Trigonal Pb7SiC8 from first principles

This crystal was built from Ge7SiC8 (P3m1; itself made from Ge by substitution) by replacing Ge by Pb.

How was it computed?
Structure relaxed by rev-vdW-DF2 in the program VASP.

Computing times, on virtual CPUs of a shared server
Method | k-points | One run
rev-vdW-DF2 (VASP) | 12×12×1 | not given
rSCAN (GPAW) | 12×12×1 | 26 min on 8 CPUs
One run is the wall time to compute the 16-atom cell from scratch, at fixed geometry with those k-points, plus any analysis of its bands, orbitals and charges, which differs between methods.

A machine-learned potential finds that this structure, once disturbed, distorts and gains at least 315 meV per atom. The density of states is a broadened average over interpolated bands, and can be 20% or more from the value at the Fermi level itself. The formation energy's elemental references include diamond-cubic C.

Where are the atoms?
data_Pb7SiC8
_symmetry_space_group_name_H-M 'P3m1'
_symmetry_Int_Tables_number 156
_cell_length_a 3.282
_cell_length_b 3.282
_cell_length_c 30.017
_cell_angle_alpha 90
_cell_angle_beta 90
_cell_angle_gamma 120
loop_
_atom_site_label
_atom_site_fract_x
_atom_site_fract_y
_atom_site_fract_z
C1 0 0 0.2066
C2 0 0 0.0756
C3 0.3333 0.6667 0.1907
C4 0.6667 0.3333 0.2862
C5 0 0 0.786
C6 0 0 0.5608
C7 0.3333 0.6667 0.6723
C8 0.6667 0.3333 0.8015
Si1 0 0 0.2702
Pb1 0 0 0.4837
Pb2 0.6667 0.3333 0.3667
Pb3 0.3333 0.6667 0.1134
Pb4 0 0 0.7087
Pb5 0 0 0.9986
Pb6 0.6667 0.3333 0.8814
Pb7 0.3333 0.6667 0.5975

What does the calculation predict?
Property | rev-vdW-DF2
Formation energy (eV/atom) | 1.393
Volume per atom (Å³) | 17.50
Density of states within 0.4 eV of E_F (states/eV per atom) | 0.22

It has no band gap in rev-vdW-DF2, and the states at the Fermi level are mainly C p and Pb p.

What is known of its stability?
In rev-vdW-DF2 it is unstable against its elements.